Relaxed structures: CeN

The amount of P in CeN was varied, by putting it in place of one N atom in cells of 32, 16 and 8 atoms. In each cell the atoms and the lattice relaxed.

CeN (Fm-3m), relaxed in WC (GPAW):
{"group": "Fm-3m", "cell": {"a": 5.0}, "sites": [["Ce", "4a", 0, 0, 0], ["N", "4b", 0, 0, 0.5]]}

CeN (Fm-3m), relaxed in MS0 (VASP):
{"group": "Fm-3m", "cell": {"a": 5.012}, "sites": [["Ce", "4a", 0, 0, 0], ["N", "4b", 0, 0, 0.5]]}

P substituting for N in CeN (Fm-3m), 6.25% P, relaxed in PBEsol (VASP):
{"group": "Im-3m", "cell": {"a": 10.072}, "sites": [["Ce", "8c", 0.25, 0.25, 0.25], ["Ce", "12d", 0, 0.25, 0.5], ["Ce", "12e", 0, 0, 0.2643], ["N", "6b", 0, 0, 0.5], ["N", "24h", 0, 0.2523, 0.2523], ["P", "2a", 0, 0, 0]]}

P substituting for N in CeN (Fm-3m), 6.25% P, relaxed in r2SCAN (VASP):
{"group": "Im-3m", "cell": {"a": 10.17}, "sites": [["Ce", "8c", 0.25, 0.25, 0.25], ["Ce", "12d", 0, 0.25, 0.5], ["Ce", "12e", 0, 0, 0.2642], ["N", "6b", 0, 0, 0.5], ["N", "24h", 0, 0.2525, 0.2525], ["P", "2a", 0, 0, 0]]}

P substituting for N in CeN (Fm-3m), 6.25% P, relaxed in MS0 (VASP):
{"group": "Im-3m", "cell": {"a": 10.121}, "sites": [["Ce", "8c", 0.25, 0.25, 0.25], ["Ce", "12d", 0, 0.25, 0.5], ["Ce", "12e", 0, 0, 0.2646], ["N", "6b", 0, 0, 0.5], ["N", "24h", 0, 0.2523, 0.2523], ["P", "2a", 0, 0, 0]]}

P substituting for N in CeN (Fm-3m), 12.5% P, relaxed in PBEsol (VASP):
{"group": "Fm-3m", "cell": {"a": 10.164}, "sites": [["Ce", "8c", 0.25, 0.25, 0.25], ["Ce", "24e", 0, 0, 0.2387], ["N", "4a", 0, 0, 0], ["N", "24d", 0, 0.25, 0.25], ["P", "4b", 0, 0, 0.5]]}

P substituting for N in CeN (Fm-3m), 12.5% P, relaxed in r2SCAN (VASP):
{"group": "Fm-3m", "cell": {"a": 10.265}, "sites": [["Ce", "8c", 0.25, 0.25, 0.25], ["Ce", "24e", 0, 0, 0.2388], ["N", "4a", 0, 0, 0], ["N", "24d", 0, 0.25, 0.25], ["P", "4b", 0, 0, 0.5]]}

P substituting for N in CeN (Fm-3m), 12.5% P, relaxed in MS0 (VASP):
{"group": "Fm-3m", "cell": {"a": 10.215}, "sites": [["Ce", "8c", 0.25, 0.25, 0.25], ["Ce", "24e", 0, 0, 0.2381], ["N", "4a", 0, 0, 0], ["N", "24d", 0, 0.25, 0.25], ["P", "4b", 0, 0, 0.5]]}

P substituting for N in CeN (Fm-3m), 25% P, spin-polarized, relaxed in PBEsol (VASP):
{"group": "Pm-3m", "cell": {"a": 5.2}, "sites": [["Ce", "1a", 0, 0, 0], ["Ce", "3c", 0, 0.5, 0.5], ["N", "3d", 0, 0, 0.5], ["P", "1b", 0.5, 0.5, 0.5]]}

P substituting for N in CeN (Fm-3m), 25% P, spin-polarized, relaxed in MS0 (VASP) (doubtful):
{"group": "Pm-3m", "cell": {"a": 5.283}, "sites": [["Ce", "1a", 0, 0, 0], ["Ce", "3c", 0, 0.5, 0.5], ["N", "3d", 0, 0, 0.5], ["P", "1b", 0.5, 0.5, 0.5]]}
